Relaxed structures from a DFT study of interstitial Ta in SrTiO3 (Pm-3m)

They can include metastable forms and reference structures, such as a clean host or a free molecule. Learned potentials proposed many of the starting structures, and made any amorphous part.

A periodic cell (O36Sr12TaTi12, charge +3), relaxed in r2SCAN:
61
Lattice="3.9067 7.8133 3.9067 3.9067 3.9067 -7.8133 -3.9067 7.8133 -3.9067" pbc="T T T"
O 1.854 11.708 -9.783
Ti 1.976 9.635 -9.653
Ti 1.952 13.783 -9.661
Sr -0.022 11.728 -7.894
Sr 3.866 7.741 -7.801
Sr -0.023 7.795 -7.761
O 1.976 9.762 -7.835
O 1.9 13.698 -7.821
Sr 3.891 15.686 -7.82
Ti -2.033 9.877 -5.999
Ti 1.922 5.853 -5.876
O 3.923 5.911 -5.937
O -1.847 7.812 -5.854
O 1.95 7.813 -5.927
O 3.918 9.632 -5.927
Ti 1.929 9.823 -5.88
O 0.027 9.88 -5.91
O 2.126 11.73 -5.916
O 5.64 11.724 -5.944
Ti 1.924 13.668 -5.875
Ti 5.757 13.686 -5.915
O 3.875 13.866 -5.931
O 1.949 3.89 -5.821
O 0.014 13.477 -5.821
O 1.767 15.606 -5.836
O 3.874 17.451 -5.838
Sr 0.002 3.965 -3.956
Sr 7.037 11.712 -3.984
O 2.072 5.813 -3.908
Ta -1.966 7.804 -3.911
Sr 0.76 7.817 -3.855
Sr 3.966 7.838 -3.915
O -1.897 9.748 -3.923
O 5.763 9.677 -3.919
O 2.03 9.845 -3.926
Sr -0.028 11.645 -3.934
Sr 3.807 11.688 -3.917
O 1.985 13.64 -3.924
O 5.722 13.714 -3.938
Ti 1.896 13.556 -2.086
O -1.835 3.904 -1.984
O 1.827 3.894 -1.95
O 0.012 5.954 -1.994
Ti 5.842 9.706 -1.963
O -1.848 11.71 -1.989
O -0.014 13.787 -1.98
Ti 1.991 5.831 -1.929
O 2.149 7.799 -1.9
O 0.013 9.656 -1.946
Ti 1.99 9.774 -1.894
O 3.882 9.886 -1.923
O 1.838 11.724 -1.942
O 3.889 13.617 -1.904
Sr -0.012 7.806 -0.054
O 1.955 5.821 -0.023
Sr 3.875 7.815 0.015
O 5.819 9.749 -0.005
O 1.952 9.797 -0.003
O 1.896 13.674 -0.005
Ti 1.869 5.84 1.865
O 3.887 9.654 1.976

A periodic cell (O36Sr12TaTi12, charge +1), relaxed in r2SCAN:
61
Lattice="3.9067 7.8133 3.9067 3.9067 3.9067 -7.8133 -3.9067 7.8133 -3.9067" pbc="T T T"
O 1.946 7.815 -9.73
Ti 1.953 9.691 -9.693
Ti 1.96 13.743 -9.702
Sr -0.006 11.741 -7.853
Sr 0.006 7.796 -7.782
Sr 3.882 7.766 -7.812
O -1.899 9.774 -7.818
O 1.903 9.761 -7.816
O 1.901 13.707 -7.811
Sr 3.888 15.67 -7.809
O 3.918 5.772 -5.966
O 3.907 9.765 -5.98
Ti 1.953 5.861 -5.864
O 2.074 7.809 -5.912
Ti -1.954 9.844 -5.942
Ti 1.979 9.811 -5.9
O 1.989 11.722 -5.894
Ti 1.953 13.674 -5.864
O 3.879 13.731 -5.929
O 3.886 17.609 -5.907
O -0.008 5.949 -5.763
O 5.842 7.813 -5.843
O 0.024 9.742 -5.822
O 0.029 13.619 -5.8
O 1.92 15.627 -5.836
Sr 0.023 3.955 -3.915
O 2.107 5.837 -3.908
Ta -1.941 7.814 -3.911
Sr 0.802 7.839 -3.877
Sr 4.007 7.825 -3.884
O 5.71 9.709 -3.908
O -1.928 9.805 -3.92
O 2.103 9.824 -3.913
Sr 0.02 11.679 -3.919
Sr 3.804 11.709 -3.937
Sr 7.003 11.699 -3.942
O 2.008 13.643 -3.918
O 5.706 13.699 -3.913
O 1.964 3.907 -1.998
O 0.023 5.853 -1.967
O 0.023 9.772 -1.973
O 1.975 11.722 -1.978
Ti 1.947 13.605 -2.027
O 1.892 15.633 -1.992
Ti 2.001 5.826 -1.908
O -1.887 7.809 -1.922
Ti 5.834 9.724 -1.92
Ti 2.001 9.802 -1.895
O 5.739 11.727 -1.908
O -0.02 13.671 -1.939
O 2.056 7.809 -1.849
O 3.909 9.769 -1.841
O 1.981 5.778 -0.011
Sr 0.019 7.825 -0.03
Sr 3.886 7.803 0.023
O 1.929 9.85 0.004
O 1.934 13.636 0.006
O 1.85 7.819 1.841
Ti 1.905 5.826 1.887
Ti 1.905 9.802 1.901
O 3.887 9.775 1.961

A periodic cell (O36Sr12TaTi12, charge +5), relaxed in r2SCAN:
61
Lattice="3.9067 7.8133 3.9067 3.9067 3.9067 -7.8133 -3.9067 7.8133 -3.9067" pbc="T T T"
Ti 1.988 9.725 -9.701
O -0.044 9.764 -9.648
Ti 2.139 13.817 -9.518
Sr 0.034 11.752 -7.952
O 2.112 9.818 -7.877
Sr 3.837 7.725 -7.828
Sr 3.902 11.681 -7.803
O 1.683 13.744 -7.774
Sr 3.921 15.776 -7.735
O 4.219 5.456 -6.454
O 0.07 9.841 -6.193
Ti -1.791 9.893 -6.051
O 3.859 13.795 -6.054
Ti 5.722 9.697 -5.992
Ti 1.81 5.804 -5.872
O 2.032 7.787 -5.888
O 5.672 11.718 -5.932
Ti 5.642 13.666 -5.886
O 3.863 9.749 -5.809
Ti 1.955 9.77 -5.847
O 2.006 11.758 -5.841
Ti 1.845 13.652 -5.803
O -1.671 7.865 -5.697
O -0.017 13.641 -5.667
O 1.888 15.604 -5.739
O 0.01 5.851 -5.637
Sr 6.851 11.491 -3.959
O 2.214 5.863 -3.942
O -2.293 6.302 -3.869
Sr 0.453 7.722 -3.901
Sr 3.868 7.88 -3.851
Ta -2.41 8.333 -3.86
O 5.754 9.53 -3.898
O -1.184 9.695 -3.871
O 1.833 9.824 -3.891
Sr 3.683 11.673 -3.866
Sr 0.051 11.781 -3.876
O 5.633 13.649 -3.923
Sr 3.901 15.613 -3.9
O 2.054 13.694 -3.826
O 0.029 5.827 -2.197
O -1.877 3.923 -2.013
Ti 1.938 5.837 -1.975
O -1.683 7.883 -2.025
O 3.859 9.806 -2.032
O -0.063 13.749 -2.025
Ti 1.868 13.673 -1.95
O 1.911 3.887 -1.919
O 1.955 7.833 -1.906
Ti 5.796 9.642 -1.925
O 5.78 11.698 -1.89
Ti 1.992 9.756 -1.831
O 1.943 11.816 -1.789
O 0.064 9.896 -1.545
O 0.351 1.572 -1.305
O 1.787 5.835 -0.037
O 5.6 9.734 0.025
Sr 3.914 11.713 -0.03
Sr 3.84 7.782 0.051
O 2.239 9.754 0.093
O 1.87 3.873 1.825

A periodic cell (O78Sr26TaTi26, charge +3), relaxed in r2SCAN:
131
Lattice="11.72 3.9067 0 0 11.72 -3.9067 3.9067 0 11.72" pbc="T T T"
O 0.011 5.958 -1.979
Ti 9.776 9.754 -1.955
O 3.914 9.851 -1.969
O 1.868 11.721 -1.967
O 2.055 7.809 -1.94
O 5.746 7.806 -1.925
O 7.832 9.63 -1.891
Ti 5.908 9.717 -1.925
O 6.02 11.711 -1.885
O 9.673 11.704 -1.933
Ti 9.748 13.628 -1.894
O 11.718 13.59 -1.938
O 7.815 13.741 -1.874
Ti 1.975 9.645 -1.815
O 1.978 1.943 -0.003
O 5.972 2.024 -0.002
Sr 3.927 3.899 0.013
Sr 7.691 3.917 0.017
Sr 10.918 3.91 -0.024
O 1.93 5.842 -0.011
O 5.892 5.844 0.004
O 9.646 5.927 -0.006
Sr 3.939 7.777 0.039
Sr 7.813 7.795 0.023
Sr 11.682 7.802 0.013
O 5.848 9.747 0.01
O 1.971 9.778 0.008
O 9.806 9.753 0.004
Sr 3.932 11.722 -0.017
Sr 7.823 11.705 0.006
Sr 11.681 11.689 0.036
O 9.777 13.633 0.019
O 2.018 3.913 1.949
Ti 1.939 5.915 1.945
O 3.905 5.906 1.922
O 11.717 5.926 1.938
O 1.908 7.815 1.925
Ti 5.851 9.764 1.908
O 7.808 9.815 1.941
Ti 9.754 9.772 1.941
O 11.728 13.721 1.945
O 3.921 1.892 1.96
Ti 5.9 2.002 1.997
O 5.819 3.915 1.98
O 9.739 3.91 2.042
O 7.796 5.845 2.015
Ti 5.851 5.877 1.973
Ti 9.734 5.906 2.013
O 5.891 7.817 1.967
O 9.709 7.821 1.963
O 3.907 9.719 1.956
O 11.726 9.708 1.974
Ti 1.948 9.791 1.995
O 2.005 11.72 1.954
O 5.809 11.719 1.951
O 9.816 11.715 1.981
O 7.808 13.626 1.96
Ti 9.765 13.676 1.954
Ti 1.956 2.092 2.087
O 1.947 1.948 3.914
O 5.85 1.976 3.924
Sr 3.931 3.944 3.932
Sr 7.832 3.923 3.911
Sr 11.686 3.913 3.905
O 1.997 5.858 3.888
O 5.818 5.861 3.923
O 9.784 5.893 3.916
Sr 3.878 7.774 3.88
Sr 7.827 7.788 3.889
Sr 11.699 7.84 3.926
O 9.753 9.734 3.895
O 5.873 9.774 3.898
Sr 3.877 11.719 3.919
Sr 7.843 11.716 3.908
Sr 11.697 11.705 3.903
O 9.764 13.716 3.886
O 13.691 13.652 3.889
Ti 5.843 9.629 5.725
Ti 5.861 1.925 5.819
O 9.72 3.912 5.831
O 7.81 5.916 5.836
O 9.828 7.806 5.849
O 13.645 7.809 5.845
Ti 9.786 9.723 5.8
Ti 13.676 9.749 5.839
O 11.743 9.784 5.796
O 9.803 11.72 5.768
O 13.724 11.714 5.833
O 11.728 13.607 5.779
Ti 13.624 13.628 5.817
Ti 9.775 13.723 5.797
O 3.909 2 5.856
O 5.907 3.904 5.889
O 3.912 5.814 5.89
Ti 5.867 5.802 5.868
O 11.727 5.812 5.872
Ti 9.772 5.858 5.874
Ti 13.678 5.861 5.903
O 5.804 7.807 5.86
O 7.826 9.705 5.874
O 3.905 9.833 5.852
O 5.958 11.722 5.873
O 5.851 1.941 7.806
Sr 3.869 3.945 7.773
Sr 7.844 3.939 7.776
Sr 11.709 3.925 7.806
O 5.886 5.88 7.822
O 9.728 5.873 7.808
O 13.691 5.88 7.802
Sr 3.881 7.82 7.8
Sr 7.844 7.828 7.798
Sr 11.714 7.835 7.787
O 9.893 9.703 7.817
O 5.846 9.777 7.816
O 13.646 9.784 7.808
Ta 5.867 11.72 7.813
Sr 8.622 11.722 7.834
Sr 11.842 11.71 7.795
O 13.572 13.606 7.814
Ti 5.825 2.077 9.629
O 9.871 3.925 9.743
O 13.521 3.92 9.697
Ti 13.611 5.913 9.737
O 11.706 5.999 9.702
O 13.794 7.822 9.736
O 3.91 1.872 9.781
O 7.829 2.039 9.752
O 5.769 3.914 9.753
O 7.808 5.763 9.792
Ti 5.855 5.863 9.767
Ti 9.744 5.872 9.768

A periodic cell (O78Sr26TaTi26, charge +5), relaxed in r2SCAN:
131
Lattice="11.72 3.9067 0 0 11.72 -3.9067 3.9067 0 11.72" pbc="T T T"
O 1.919 7.893 -2.127
O 3.898 9.708 -2.127
O 2.239 11.82 -2.077
Ti 9.759 9.713 -1.961
O 7.77 13.633 -2.05
O 5.842 7.809 -1.925
Ti 5.872 9.702 -1.95
O 7.828 9.685 -1.858
Ti 1.955 9.756 -1.936
O 5.844 11.719 -1.941
O 9.739 11.677 -1.865
O 11.655 13.745 -1.888
Ti 9.686 13.555 -1.844
O 2.04 9.827 -0.079
Ta 1.503 0.579 -0.011
O 2.725 1.932 -0.011
O 5.707 1.987 -0.009
Sr 10.776 3.639 0.001
Sr 7.602 3.852 0.003
Sr 3.966 4.033 -0.008
O 9.543 5.811 -0.01
O 1.881 5.945 -0.042
O 5.986 5.863 0.006
Sr 3.9 7.824 -0.002
Sr 7.764 7.807 0.013
Sr 11.69 7.804 -0.005
O 9.845 9.708 0.001
O 5.767 9.781 0.002
Sr 7.789 11.649 0.016
Sr 3.946 11.691 0.013
Sr 11.675 11.7 0.008
O 9.584 13.64 0.017
O 12.041 5.491 1.321
O 11.717 13.661 1.769
O 1.86 3.913 1.866
O 3.905 5.834 1.854
Ti 1.91 5.93 1.932
O 1.985 7.833 1.914
O 9.936 7.76 1.931
O 7.811 9.691 1.889
Ti 9.75 9.742 1.916
Ti 1.906 9.794 1.937
Ti 5.821 9.755 1.93
O 9.729 11.701 1.941
Ti 5.887 1.943 1.968
O 5.929 3.946 1.991
O 9.607 3.903 2.011
Ti 5.794 5.877 1.962
Ti 9.618 5.864 1.97
O 5.805 7.84 1.954
O 3.895 9.797 2.024
O 11.724 9.829 2.021
O 5.88 11.729 1.975
Ti 9.73 13.656 1.982
O 7.821 5.989 2.133
Ti 2.113 2.123 2.201
O 3.958 2.093 2.329
O 6.074 1.938 3.927
O 1.658 1.981 3.927
Sr 7.804 3.913 3.919
Sr 11.672 3.875 3.893
O 2.048 5.825 3.867
O 10.038 5.866 3.86
O 5.754 5.968 3.926
Sr 3.875 7.818 3.881
Sr 7.78 7.848 3.929
Sr 11.694 7.896 3.932
O 9.674 9.743 3.898
Sr 3.864 11.675 3.903
Sr 7.845 11.676 3.868
Sr 11.67 11.697 3.869
O 9.957 13.681 3.866
O 13.534 13.663 3.854
Sr 3.977 4.027 3.982
O 5.916 9.816 3.96
O 3.893 1.968 5.621
O 7.835 5.924 5.715
O 11.728 9.804 5.748
O 13.694 11.701 5.738
O 1.952 0.012 5.847
Ti 5.858 1.934 5.778
O 5.872 3.939 5.831
O 9.766 3.919 5.82
Ti 9.824 5.861 5.822
O 9.825 7.814 5.828
Ti 9.758 9.722 5.815
Ti 13.658 9.744 5.824
Ti 5.826 9.751 5.827
O 3.854 9.869 5.785
O 9.711 11.734 5.82
Ti 13.576 13.564 5.764
Ti 9.769 13.668 5.811
O 3.913 5.886 5.942
Ti 5.868 5.859 5.862
Ti 13.701 5.858 5.943
O 13.676 7.82 5.875
O 11.675 13.612 5.901
O 5.812 7.904 6.026
O 7.813 9.7 6.009
O 6.152 11.824 5.966
O 7.795 1.974 6.067
O 11.746 5.862 6.073
Sr 3.879 4.005 7.747
Sr 7.878 4.016 7.683
O 5.535 1.984 7.781
Sr 11.686 3.898 7.788
O 5.978 5.824 7.81
O 9.647 5.884 7.8
O 13.955 5.856 7.848
Sr 3.824 7.808 7.791
Sr 7.853 7.769 7.78
Sr 11.7 7.851 7.772
O 9.917 9.743 7.811
O 13.59 9.797 7.809
O 5.555 10.273 7.809
Sr 8.241 11.56 7.81
Sr 11.744 11.678 7.803
O 13.549 13.435 7.787
O 7.851 2.113 9.364
Ti 6.009 2.123 9.5
O 11.728 5.978 9.573
O 13.51 3.903 9.696
O 3.912 5.931 9.663
Ti 5.811 5.91 9.739
Ti 9.701 5.86 9.729
O 5.755 3.924 9.802
O 9.832 3.937 9.758
Ti 13.514 5.852 9.765
O 13.85 7.763 9.76
O 7.806 5.867 9.854
O 4.227 1.584 10.386

A periodic cell (O36Sr12TaTi12, charge +5), relaxed in HSE06:
61
Lattice="3.9067 7.8133 3.9067 3.9067 3.9067 -7.8133 -3.9067 7.8133 -3.9067" pbc="T T T"
Ti 1.989 9.714 -9.694
O -0.061 9.763 -9.658
Ti 2.154 13.815 -9.507
Sr 0.027 11.753 -7.975
O 2.097 9.819 -7.9
Sr 3.829 7.699 -7.821
Sr 3.893 11.667 -7.807
O 1.697 13.734 -7.779
Sr 3.912 15.792 -7.742
O 4.267 5.452 -6.468
O 0.082 9.85 -6.196
Ti -1.775 9.889 -6.06
Ti 5.703 9.693 -6.006
O 3.857 13.807 -6.049
Ti 1.77 5.801 -5.872
O 2.02 7.797 -5.887
O 5.662 11.729 -5.928
Ti 5.599 13.666 -5.889
O 3.865 9.742 -5.844
Ti 1.949 9.761 -5.835
O 2.009 11.769 -5.835
Ti 1.816 13.639 -5.796
O -1.662 7.864 -5.697
O -0.011 13.643 -5.675
O 1.874 15.616 -5.75
O 0.016 5.852 -5.644
Sr 6.844 11.511 -3.966
O 2.199 5.868 -3.93
O -2.275 6.309 -3.872
Sr 0.468 7.717 -3.889
Ta -2.389 8.328 -3.86
O 5.735 9.563 -3.883
O -1.166 9.671 -3.87
O 1.849 9.811 -3.914
Sr 3.67 11.66 -3.855
Sr 0.049 11.77 -3.871
O 5.64 13.66 -3.928
Sr 3.892 15.616 -3.895
Sr 3.876 7.878 -3.849
O 2.041 13.701 -3.827
O 0.047 5.815 -2.175
O -1.888 3.931 -2.018
Ti 1.924 5.812 -1.979
O -1.667 7.878 -2.03
O 3.846 9.81 -2.007
Ti 1.84 13.672 -1.958
O -0.058 13.758 -2.016
O 1.931 3.882 -1.923
O 1.957 7.838 -1.902
Ti 5.802 9.628 -1.935
O 5.777 11.722 -1.9
Ti 2.001 9.735 -1.805
O 1.94 11.837 -1.796
O 0.068 9.904 -1.549
O 0.402 1.577 -1.289
O 1.812 5.829 -0.026
O 5.619 9.744 0.029
Sr 3.904 11.707 -0.034
Sr 3.834 7.785 0.058
O 2.221 9.757 0.097
O 1.886 3.876 1.852

A periodic cell (O36Sr12TaTi12, charge +3), relaxed in HSE06:
61
Lattice="3.9067 7.8133 3.9067 3.9067 3.9067 -7.8133 -3.9067 7.8133 -3.9067" pbc="T T T"
O 1.891 11.708 -9.798
Ti 1.945 13.791 -9.657
Ti 1.974 9.63 -9.643
Sr -0.032 11.737 -7.907
Sr 3.855 7.727 -7.79
O 1.977 9.764 -7.843
O 1.911 13.702 -7.825
Sr 3.891 15.696 -7.817
Sr -0.021 7.786 -7.749
Ti -2.053 9.883 -6.01
O 5.683 11.726 -5.957
Ti 1.914 5.854 -5.875
O 3.928 5.895 -5.915
O 1.973 7.811 -5.916
O 3.928 9.669 -5.935
Ti 1.911 9.827 -5.877
O 0.041 9.856 -5.912
O 2.092 11.73 -5.914
Ti 1.913 13.665 -5.874
Ti 5.744 13.691 -5.917
O 3.879 13.822 -5.926
O -1.886 7.812 -5.847
O 0.018 13.519 -5.822
O 1.807 15.606 -5.836
O 3.867 17.474 -5.831
Sr 0.004 3.98 -3.96
Sr 7.012 11.705 -3.984
O 2.064 5.821 -3.901
Ta -1.951 7.805 -3.914
Sr 0.788 7.823 -3.857
Sr 3.976 7.848 -3.911
O -1.908 9.737 -3.929
O 5.765 9.685 -3.912
O 2.04 9.839 -3.932
Sr -0.033 11.63 -3.933
Sr 3.799 11.676 -3.921
O 1.989 13.636 -3.921
O 5.738 13.702 -3.939
Ti 1.886 13.548 -2.094
O -1.881 3.912 -1.975
O 1.877 3.888 -1.955
O 0.018 5.906 -1.978
Ti 5.844 9.7 -1.966
O -1.886 11.705 -1.984
O 1.886 11.729 -1.95
O -0.007 13.734 -1.994
Ti 1.985 5.828 -1.926
O 2.114 7.799 -1.886
O 0.015 9.7 -1.942
Ti 1.989 9.774 -1.877
O 3.877 9.85 -1.908
O 5.836 11.708 -1.925
O 3.901 13.638 -1.915
Sr -0.012 7.81 -0.061
O 1.957 5.802 -0.024
Sr 3.87 7.81 0.015
O 1.944 9.816 -0.002
O 5.828 9.753 0.001
O 1.903 13.686 -0.006
Ti 1.855 5.84 1.848
O 3.89 9.706 1.952

A periodic cell (O36Sr12TaTi12, charge +4, net moment 1 μB), relaxed in HSE06:
61
Lattice="3.9067 7.8133 3.9067 3.9067 3.9067 -7.8133 -3.9067 7.8133 -3.9067" pbc="T T T"
Ti 1.954 9.712 -9.698
O -0.039 9.742 -9.628
Sr 0.036 11.76 -7.976
O 2.117 9.787 -7.882
Sr 3.825 7.721 -7.835
Sr 3.895 11.672 -7.818
O 1.707 13.741 -7.753
Sr 3.882 15.768 -7.771
O 4.166 5.457 -6.414
O 0.089 9.84 -6.185
Ti -1.775 9.874 -6.039
O 3.86 13.805 -6.045
Ti 1.813 5.8 -5.889
O 2.041 7.778 -5.884
Ti 1.961 9.789 -5.854
O 5.663 11.741 -5.93
Ti 1.813 13.665 -5.89
Ti 5.609 13.666 -5.902
O 3.867 9.759 -5.828
O 2.009 11.756 -5.832
O 0.037 5.845 -5.655
O -0.018 13.646 -5.672
O 1.874 15.616 -5.735
O -1.646 7.875 -5.647
Sr 6.853 11.497 -3.986
O 2.209 5.857 -3.944
Sr 0.458 7.718 -3.929
Sr 3.872 7.88 -3.877
O 5.746 9.557 -3.872
O 1.854 9.819 -3.901
Sr 3.67 11.687 -3.856
Sr 0.075 11.8 -3.895
O 5.636 13.654 -3.933
Sr 3.885 15.607 -3.898
O -2.301 6.317 -3.85
Ta -2.411 8.353 -3.776
O -1.165 9.714 -3.845
O 2.042 13.718 -3.796
O 0.048 5.812 -2.195
O -1.873 3.921 -2.019
Ti 1.917 5.821 -1.993
O -1.683 7.828 -1.963
O 3.866 9.804 -2.008
Ti 1.857 13.694 -1.961
O -0.068 13.765 -2.026
O 1.944 3.877 -1.923
O 1.963 7.833 -1.923
Ti 5.772 9.644 -1.934
O 5.785 11.696 -1.904
Ti 1.974 9.742 -1.83
Ti -1.749 9.89 -1.798
O 1.952 11.844 -1.785
O 0.121 9.887 -1.538
O 0.408 1.593 -1.26
O 1.794 5.847 -0.044
Sr 3.83 7.777 0.029
Sr 3.91 11.705 -0.042
O 5.622 9.727 0.05
O 2.241 9.752 0.1
Ti 1.807 5.773 1.795
O 1.876 3.919 1.851

A periodic cell (O36Sr12TaTi12, charge +1), relaxed in HSE06:
61
Lattice="3.9067 7.8133 3.9067 3.9067 3.9067 -7.8133 -3.9067 7.8133 -3.9067" pbc="T T T"
O 1.938 7.812 -9.725
Ti 1.954 9.721 -9.728
O 2.003 11.714 -9.71
Ti 1.959 13.71 -9.73
Sr -0.014 11.74 -7.852
Sr 0.013 7.796 -7.783
Sr 3.869 7.762 -7.815
O 1.913 9.743 -7.817
O -1.91 9.792 -7.818
O 1.911 13.721 -7.807
Sr 3.873 15.671 -7.813
O 3.915 5.779 -5.958
O 3.913 9.764 -5.982
Ti 1.953 5.861 -5.864
O 2.071 7.803 -5.902
Ti -1.956 9.815 -5.907
Ti 1.978 9.816 -5.926
O 1.988 11.719 -5.904
Ti 1.952 13.674 -5.863
O 3.881 13.724 -5.922
O 3.879 17.607 -5.902
O -0.005 5.943 -5.769
O 5.841 7.815 -5.835
O 0.032 9.742 -5.826
O 0.028 13.625 -5.807
O 1.921 15.63 -5.825
Sr 0.037 3.959 -3.912
O 2.096 5.845 -3.909
Ta -1.949 7.814 -3.91
Sr 0.822 7.843 -3.875
Sr 4.025 7.823 -3.888
O 5.71 9.717 -3.903
O -1.933 9.829 -3.919
O 2.106 9.817 -3.918
Sr 0.035 11.678 -3.915
Sr 3.788 11.711 -3.934
Sr 6.991 11.693 -3.945
O 1.999 13.628 -3.921
O 5.718 13.691 -3.913
O 1.972 3.91 -2.002
O 0.023 5.853 -1.969
O 0.023 9.766 -1.978
O 1.976 11.72 -1.986
Ti 1.946 13.639 -1.997
O 1.908 15.634 -2.018
Ti 2.002 5.809 -1.904
O 2.054 7.809 -1.851
Ti 5.834 9.719 -1.895
Ti 2.004 9.823 -1.894
O 5.744 11.731 -1.918
O -0.02 13.677 -1.935
O 3.903 9.771 -1.839
O 1.983 5.776 -0.01
Sr 0.027 7.828 -0.033
Sr 3.879 7.8 0.025
O 1.927 9.852 0.003
O 1.936 13.613 0.005
O 1.855 7.82 1.843
Ti 1.902 5.806 1.886
Ti 1.902 9.82 1.896
O 3.888 9.775 1.962

A periodic cell (O36Sr12TaTi12, charge +5), relaxed in DD-RSH-CAM:
61
Lattice="3.9067 7.8133 3.9067 3.9067 3.9067 -7.8133 -3.9067 7.8133 -3.9067" pbc="T T T"
Ti 1.997 9.713 -9.698
O -0.065 9.768 -9.67
Ti 2.158 13.812 -9.508
Sr 0.021 11.756 -7.978
O 2.084 9.818 -7.901
Sr 3.827 7.696 -7.817
Sr 3.895 11.656 -7.811
O 1.71 13.726 -7.781
Sr 3.905 15.799 -7.744
O 4.298 5.459 -6.473
O 0.086 9.847 -6.181
Ti -1.764 9.888 -6.058
Ti 5.71 9.691 -5.998
O 3.843 13.803 -6.035
Ti 1.749 5.811 -5.87
O 2.008 7.791 -5.888
O 3.868 9.731 -5.859
O 5.66 11.732 -5.925
Ti 5.581 13.669 -5.89
Ti 1.955 9.77 -5.848
O 2.004 11.766 -5.83
Ti 1.819 13.648 -5.802
O 1.868 15.619 -5.762
O 0.001 5.853 -5.659
O -1.67 7.863 -5.699
O -0.014 13.643 -5.694
Sr 6.843 11.526 -3.965
O 2.172 5.867 -3.934
O -2.253 6.306 -3.874
Sr 0.479 7.721 -3.88
Ta -2.38 8.32 -3.861
O 5.726 9.583 -3.882
O -1.162 9.657 -3.867
O 1.867 9.804 -3.915
Sr 3.664 11.653 -3.854
Sr 0.054 11.763 -3.877
O 5.644 13.662 -3.931
Sr 3.889 15.625 -3.899
Sr 3.876 7.881 -3.843
O 2.02 13.701 -3.832
O 0.043 5.806 -2.152
O -1.905 3.93 -2.016
Ti 1.934 5.806 -1.966
O -1.669 7.873 -2.034
O 3.846 9.806 -1.984
Ti 1.841 13.673 -1.963
O -0.057 13.761 -2.006
O 1.943 3.882 -1.933
O 1.958 7.836 -1.899
Ti 5.796 9.637 -1.93
O 5.771 11.731 -1.908
Ti 1.993 9.737 -1.803
O 1.936 11.836 -1.803
O 0.072 9.895 -1.558
O 0.432 1.588 -1.278
O 1.828 5.823 -0.022
O 5.643 9.745 0.028
Sr 3.902 11.707 -0.034
Sr 3.827 7.784 0.051
O 2.201 9.759 0.1
O 1.904 3.878 1.871

A periodic cell (O36Sr12TaTi12, charge +3), relaxed in DD-RSH-CAM:
61
Lattice="3.9067 7.8133 3.9067 3.9067 3.9067 -7.8133 -3.9067 7.8133 -3.9067" pbc="T T T"
O 1.916 11.71 -9.799
Ti 1.971 9.625 -9.638
Ti 1.943 13.799 -9.649
Sr -0.031 11.739 -7.899
Sr 3.857 7.729 -7.786
Sr -0.019 7.785 -7.752
O 1.973 9.764 -7.84
O 1.917 13.7 -7.823
Sr 3.887 15.698 -7.809
Ti -2.049 9.887 -6.013
O 5.716 11.723 -5.961
Ti 1.913 5.856 -5.875
O 3.926 5.881 -5.899
O -1.916 7.81 -5.852
O 1.984 7.81 -5.92
O 3.926 9.696 -5.935
O 0.043 9.836 -5.908
Ti 1.914 9.828 -5.882
O 2.063 11.731 -5.909
Ti 1.915 13.665 -5.874
Ti 5.748 13.692 -5.919
O 3.882 13.787 -5.92
O 0.016 13.556 -5.827
O 1.834 15.607 -5.839
O 3.869 17.496 -5.833
Sr -0.002 3.98 -3.964
Sr 7.008 11.7 -3.977
O 2.046 5.816 -3.9
Ta -1.959 7.805 -3.919
Sr 0.805 7.827 -3.872
Sr 3.978 7.852 -3.907
O -1.92 9.735 -3.926
O 5.766 9.688 -3.911
O 2.039 9.836 -3.93
Sr -0.031 11.629 -3.941
Sr 3.797 11.671 -3.928
O 1.984 13.639 -3.922
O 5.756 13.704 -3.939
Ti 1.886 13.542 -2.1
O -1.913 3.91 -1.969
O 1.907 3.889 -1.963
O 0.014 5.88 -1.964
Ti 5.842 9.699 -1.959
O -1.913 11.707 -1.983
O 1.912 11.728 -1.951
O -0.005 13.701 -2.001
Ti 1.985 5.823 -1.922
O 2.081 7.801 -1.881
O 0.014 9.728 -1.938
Ti 1.99 9.781 -1.871
O 3.881 9.821 -1.907
O 5.828 11.71 -1.924
O 3.902 13.65 -1.931
O 1.96 5.799 -0.023
Sr -0.006 7.809 -0.047
Sr 3.861 7.81 0.007
O 1.937 9.818 -0.003
O 5.833 9.755 -0.001
O 1.911 13.69 -0.006
Ti 1.856 5.836 1.844
O 3.895 9.738 1.934

A periodic cell (O36Sr12TaTi12, charge +4, net moment 1 μB), relaxed in DD-RSH-CAM:
61
Lattice="3.9067 7.8133 3.9067 3.9067 3.9067 -7.8133 -3.9067 7.8133 -3.9067" pbc="T T T"
Ti 1.959 9.711 -9.698
O -0.038 9.746 -9.642
Sr 0.032 11.763 -7.98
O 2.101 9.79 -7.881
Sr 3.814 7.72 -7.832
Sr 3.894 11.66 -7.82
Sr 3.871 15.768 -7.775
O 1.704 13.736 -7.74
O 4.181 5.439 -6.437
O 0.093 9.831 -6.169
Ti -1.765 9.875 -6.038
O 3.847 13.804 -6.037
Ti 1.798 5.806 -5.888
O 2.039 7.773 -5.883
Ti 1.966 9.796 -5.858
O 5.662 11.75 -5.932
Ti 1.814 13.671 -5.899
Ti 5.59 13.668 -5.906
O 3.868 9.758 -5.841
O 1.998 11.752 -5.824
O 0.03 5.852 -5.665
O -0.022 13.645 -5.676
O 1.87 15.62 -5.74
O -1.657 7.875 -5.645
Sr 6.852 11.508 -3.998
O 2.191 5.856 -3.943
O -2.285 6.319 -3.852
Sr 0.472 7.718 -3.924
Sr 3.877 7.886 -3.871
O 5.741 9.573 -3.865
O 1.871 9.811 -3.902
Sr 3.662 11.682 -3.856
Sr 0.077 11.793 -3.899
O 5.639 13.656 -3.939
Sr 3.878 15.612 -3.903
Ta -2.399 8.347 -3.778
O -1.156 9.695 -3.839
O 2.027 13.719 -3.796
O 0.049 5.803 -2.178
O -1.891 3.922 -2.022
Ti 1.927 5.812 -1.981
O -1.686 7.823 -1.97
O 3.867 9.804 -1.986
Ti 1.856 13.692 -1.965
O -0.065 13.768 -2.016
O 1.953 3.879 -1.924
O 1.967 7.831 -1.923
Ti 5.768 9.649 -1.932
O 5.78 11.704 -1.915
Ti 1.968 9.739 -1.82
Ti -1.741 9.888 -1.797
O 1.95 11.847 -1.79
O 0.131 9.878 -1.54
O 0.438 1.606 -1.252
O 1.805 5.85 -0.04
Sr 3.829 7.773 0.022
O 5.644 9.734 0.048
Sr 3.907 11.708 -0.046
O 2.236 9.753 0.102
Ti 1.811 5.768 1.798
O 1.876 3.929 1.855
